Relaxed structures: NaBr2F

Hydrostatic pressure was applied to NaBr2F. The atoms and the lattice relaxed at each pressure.

NaBr2F (P4/mmm), unstable to distortion according to a learned potential, relaxed in PBE (GPAW):
{"group": "P4/mmm", "cell": {"a": 3.658, "c": 7.462}, "sites": [["Br", "2h", 0.5, 0.5, 0.3413], ["F", "1c", 0.5, 0.5, 0], ["Na", "1a", 0, 0, 0]]}

NaBr2F (P4/mmm), unstable to distortion according to a learned potential, relaxed in r2SCAN+D4 (VASP):
{"group": "P4/mmm", "cell": {"a": 3.556, "c": 7.381}, "sites": [["Br", "2h", 0.5, 0.5, 0.342], ["F", "1c", 0.5, 0.5, 0], ["Na", "1a", 0, 0, 0]]}

NaBr2F (P4/mmm), at 0.5 GPa, relaxed in LDA (VASP):
{"group": "P4/mmm", "cell": {"a": 3.456, "c": 7.173}, "sites": [["Br", "2h", 0.5, 0.5, 0.3374], ["F", "1c", 0.5, 0.5, 0], ["Na", "1a", 0, 0, 0]]}

NaBr2F (P4/mmm), at 0.5 GPa, relaxed in PBE (GPAW):
{"group": "P4/mmm", "cell": {"a": 3.621, "c": 7.434}, "sites": [["Br", "2h", 0.5, 0.5, 0.3409], ["F", "1c", 0.5, 0.5, 0], ["Na", "1a", 0, 0, 0]]}

NaBr2F (P4/mmm), at 0.5 GPa, relaxed in r2SCAN+D4 (VASP):
{"group": "P4/mmm", "cell": {"a": 3.53, "c": 7.354}, "sites": [["Br", "2h", 0.5, 0.5, 0.3416], ["F", "1c", 0.5, 0.5, 0], ["Na", "1a", 0, 0, 0]]}

NaBr2F (P4/mmm), at 1 GPa, relaxed in LDA (VASP):
{"group": "P4/mmm", "cell": {"a": 3.433, "c": 7.158}, "sites": [["Br", "2h", 0.5, 0.5, 0.3372], ["F", "1c", 0.5, 0.5, 0], ["Na", "1a", 0, 0, 0]]}

NaBr2F (P4/mmm), at 1 GPa, relaxed in PBE (GPAW):
{"group": "P4/mmm", "cell": {"a": 3.589, "c": 7.406}, "sites": [["Br", "2h", 0.5, 0.5, 0.3405], ["F", "1c", 0.5, 0.5, 0], ["Na", "1a", 0, 0, 0]]}

NaBr2F (P4/mmm), at 1 GPa, relaxed in r2SCAN+D4 (VASP):
{"group": "P4/mmm", "cell": {"a": 3.507, "c": 7.323}, "sites": [["Br", "2h", 0.5, 0.5, 0.3411], ["F", "1c", 0.5, 0.5, 0], ["Na", "1a", 0, 0, 0]]}

NaBr2F (P4/mmm), at 1.5 GPa, relaxed in LDA (VASP):
{"group": "P4/mmm", "cell": {"a": 3.414, "c": 7.141}, "sites": [["Br", "2h", 0.5, 0.5, 0.337], ["F", "1c", 0.5, 0.5, 0], ["Na", "1a", 0, 0, 0]]}

NaBr2F (P4/mmm), at 1.5 GPa, relaxed in PBE (GPAW):
{"group": "P4/mmm", "cell": {"a": 3.561, "c": 7.381}, "sites": [["Br", "2h", 0.5, 0.5, 0.3402], ["F", "1c", 0.5, 0.5, 0], ["Na", "1a", 0, 0, 0]]}

NaBr2F (P4/mmm), at 1.5 GPa, relaxed in r2SCAN+D4 (VASP):
{"group": "P4/mmm", "cell": {"a": 3.485, "c": 7.301}, "sites": [["Br", "2h", 0.5, 0.5, 0.3408], ["F", "1c", 0.5, 0.5, 0], ["Na", "1a", 0, 0, 0]]}
